Relaxed structures: Cu2InAlO4

One point defect at a time was put into Cu2InAlO4: Al vacancy; Cu vacancy (site 1 of 3); In vacancy. The perfect cell has 32 atoms. Its lattice was held, and the atoms relaxed.

Cu2InAlO4 (C2/m), relaxed in r2SCAN:
{"group": "C2/m", "cell": {"a": 14.582, "b": 3.051, "c": 10.733, "beta": 128.46}, "sites": [["Al", "4i", 0.248, 0, 0.1123], ["Cu", "2b", 0, 0.5, 0], ["Cu", "2d", 0, 0.5, 0.5], ["Cu", "4i", 0.0078, 0, 0.7555], ["In", "4i", 0.2475, 0.5, 0.3626], ["O", "4i", 0.1527, 0, 0.3799], ["O", "4i", 0.1601, 0.5, 0.109], ["O", "4i", 0.1609, 0.5, 0.6614], ["O", "4i", 0.1692, 0, 0.8916]]}

Cu2InAlO4 (C2/m), relaxed in PBEsol:
{"group": "C2/m", "cell": {"a": 14.559, "b": 3.052, "c": 10.743, "beta": 128.55}, "sites": [["Al", "4i", 0.2479, 0, 0.1124], ["Cu", "2b", 0, 0.5, 0], ["Cu", "2d", 0, 0.5, 0.5], ["Cu", "4i", 0.0078, 0, 0.7554], ["In", "4i", 0.2473, 0.5, 0.3627], ["O", "4i", 0.1522, 0, 0.3798], ["O", "4i", 0.1598, 0.5, 0.1086], ["O", "4i", 0.1603, 0.5, 0.6609], ["O", "4i", 0.1689, 0, 0.8911]]}

A neutral Al vacancy in Cu2InAlO4 (C2/m), 32-atom cell, spin-polarized, relaxed in r2SCAN:
31
Lattice="0 -6.1024 0 7.2886 -1.5256 0.1844 0.4028 1.5256 8.4175" pbc="T T T"
Cu 7.25 -5.864 0.204
Cu 7.211 -3.325 0.228
O 1.464 -4.351 0.942
O 1.444 -1.766 0.948
O 4.165 -4.396 0.989
Al 2.846 -3.056 1
O 4.156 -1.715 0.994
Cu 5.533 -4.369 2.121
Cu 5.492 -1.714 2.155
In 1.133 -4.581 3.004
O 2.646 -3.055 2.957
In 1.173 -1.505 3.018
O 6.875 -1.53 3.329
O 2.521 0.023 3.325
O 6.88 -4.562 3.36
Cu 3.868 -3.065 4.297
Cu 3.694 0.031 4.636
O 0.799 -4.551 5.246
O 0.801 -1.552 5.237
In 6.584 -4.574 5.514
In 6.623 -1.529 5.502
O 5.107 -3.036 5.637
O 5.141 -0.018 5.728
Cu 2.308 -4.578 6.277
Cu 2.216 -1.53 6.365
O 3.692 -4.575 7.387
O 3.608 -1.525 7.512
Al 4.794 -3.081 7.595
O 6.147 -1.573 7.589
Al 4.808 0.045 7.629
O 6.13 -4.556 7.655

A neutral Al vacancy in Cu2InAlO4 (C2/m), 32-atom cell, spin-polarized, relaxed in PBEsol:
31
Lattice="0 -6.1035 0 7.2777 -1.5259 0.1712 0.387 1.5259 8.4135" pbc="T T T"
Cu 7.233 -5.872 0.196
Cu 7.203 -3.309 0.206
O 1.457 -4.35 0.942
O 1.439 -1.773 0.943
O 4.162 -4.394 0.981
Al 2.839 -3.058 0.999
O 4.151 -1.716 0.99
Cu 5.52 -4.409 2.12
Cu 5.472 -1.676 2.159
In 1.128 -4.584 3.01
O 2.642 -3.056 2.951
In 1.157 -1.509 3.017
O 6.862 -4.566 3.348
O 6.853 -1.528 3.32
O 2.522 0.015 3.285
Cu 3.851 -3.06 4.295
Cu 3.682 0.011 4.607
O 0.796 -4.551 5.241
O 0.793 -1.551 5.228
In 6.565 -4.575 5.5
In 6.606 -1.528 5.489
O 5.084 -3.035 5.632
O 5.115 -0.018 5.712
Cu 2.292 -4.576 6.277
Cu 2.207 -1.522 6.35
O 3.671 -4.576 7.387
O 3.589 -1.524 7.506
O 6.104 -4.559 7.642
Al 4.778 -3.077 7.578
O 6.119 -1.56 7.579
Al 4.797 0.036 7.611

A neutral Cu vacancy (site 1 of 3) in Cu2InAlO4 (C2/m), 32-atom cell, spin-polarized, relaxed in r2SCAN:
31
Lattice="0 -6.1024 0 7.2886 -1.5256 0.1844 0.4028 1.5256 8.4175" pbc="T T T"
O 1.607 -1.519 0.944
Al 2.893 -6.061 1.037
O 1.546 -4.583 0.953
O 4.043 -4.585 0.987
Al 2.913 -3.095 1.037
O 4.103 -1.518 1.019
Cu 5.492 -1.515 2.2
O 2.636 -3.05 2.923
O 2.577 0 2.937
In 1.072 -1.546 3.046
In 1.075 -4.555 3.073
O 6.914 -4.576 3.356
O 6.87 -1.525 3.38
Cu 3.816 -3.002 4.339
Cu 3.788 -0.051 4.333
O 0.79 -4.585 5.27
O 0.799 -1.517 5.259
In 6.545 -4.573 5.432
In 6.583 -1.53 5.536
O 5.059 -3.038 5.709
O 5.062 -0.014 5.673
Cu 2.189 -4.609 6.432
Cu 2.212 -1.495 6.409
O 3.62 -4.607 7.571
O 6.131 -4.589 7.605
Al 4.869 -3.058 7.636
O 3.628 -1.497 7.575
Al 4.851 0.005 7.578
O 6.137 -1.515 7.659
Cu 0.413 -3.087 8.376
Cu 0.454 0.035 8.385

A neutral Cu vacancy (site 1 of 3) in Cu2InAlO4 (C2/m), 32-atom cell, spin-polarized, relaxed in PBEsol:
31
Lattice="0 -6.1035 0 7.2777 -1.5259 0.1712 0.387 1.5259 8.4135" pbc="T T T"
O 1.543 -4.585 0.948
O 1.607 -1.517 0.935
Al 2.887 -6.062 1.034
O 4.043 -4.586 0.988
Al 2.906 -3.096 1.032
O 4.098 -1.518 1.017
Cu 5.477 -1.515 2.195
O 2.629 -3.048 2.924
O 2.567 -0.002 2.94
In 1.055 -1.548 3.038
In 1.063 -4.555 3.07
O 6.884 -4.578 3.332
O 6.847 -1.524 3.369
Cu 3.79 -2.98 4.342
Cu 3.759 -0.075 4.338
O 0.784 -4.583 5.267
O 0.794 -1.52 5.253
In 6.522 -4.574 5.41
In 6.569 -1.531 5.526
O 5.035 -3.037 5.696
O 5.038 -0.017 5.657
Cu 2.172 -4.613 6.43
Cu 2.2 -1.493 6.399
O 3.603 -4.607 7.558
O 6.114 -4.592 7.589
Al 4.852 -3.059 7.627
O 3.61 -1.498 7.561
Al 4.836 0.005 7.565
O 6.12 -1.513 7.65
Cu 0.41 -3.104 8.356
Cu 0.452 0.053 8.366

A neutral In vacancy in Cu2InAlO4 (C2/m), 32-atom cell, spin-polarized, relaxed in r2SCAN:
31
Lattice="0 -6.1024 0 7.2886 -1.5256 0.1844 0.4028 1.5256 8.4175" pbc="T T T"
Cu 7.276 -6.102 0.23
Cu 7.202 -3.04 0.266
Al 2.827 -6.103 1.026
O 1.566 -4.563 0.98
O 4.061 -4.578 1.032
Al 2.813 -3.051 1.029
O 1.549 -1.541 0.96
O 4.043 -1.525 0.996
Cu 5.592 -1.552 1.962
Cu 5.48 -4.567 2.173
O 2.625 -3.052 2.935
O 2.649 -0.005 2.934
O 6.973 -1.534 3.059
In 1.081 -4.6 3.168
In 1.088 -1.514 3.162
O 6.862 -4.582 3.334
Cu 3.843 -6.046 4.349
Cu 3.798 -3.116 4.388
O 0.881 -1.62 5.243
O 0.909 -4.467 5.251
In 6.563 -4.579 5.526
O 4.999 -6.033 5.707
O 5.003 -3.11 5.713
Cu 2.298 -4.373 6.344
Cu 2.249 -1.721 6.352
Al 4.871 -0.047 7.523
O 3.597 -4.555 7.618
Al 4.905 -3.006 7.553
O 3.578 -1.546 7.592
O 6.128 -4.573 7.688
O 6.057 -1.515 7.779

A neutral In vacancy in Cu2InAlO4 (C2/m), 32-atom cell, spin-polarized, relaxed in PBEsol:
31
Lattice="0 -6.1035 0 7.2777 -1.5259 0.1712 0.387 1.5259 8.4135" pbc="T T T"
Cu 7.254 -6.116 0.231
Cu 7.193 -3.041 0.245
Al 2.816 -6.105 1.022
O 1.562 -4.567 0.981
O 4.056 -4.579 1.023
Al 2.808 -3.051 1.023
O 1.543 -1.539 0.951
O 4.039 -1.524 0.991
Cu 5.583 -1.531 1.965
Cu 5.484 -4.576 2.145
O 2.622 -3.046 2.932
O 2.65 -0.014 2.934
In 1.073 -1.514 3.149
O 6.951 -1.524 3.079
In 1.086 -4.598 3.169
O 6.847 -4.585 3.321
Cu 3.848 -0.011 4.324
Cu 3.794 -3.057 4.367
O 0.863 -1.615 5.239
O 0.887 -4.466 5.255
In 6.546 -4.576 5.506
O 4.983 -6.036 5.687
O 4.983 -3.113 5.696
Cu 2.229 -1.723 6.344
Cu 2.262 -4.367 6.356
Al 4.878 -3.015 7.547
Al 4.849 -0.041 7.52
O 3.577 -4.558 7.603
O 3.56 -1.543 7.576
O 6.1 -4.579 7.667
O 6.036 -1.519 7.753
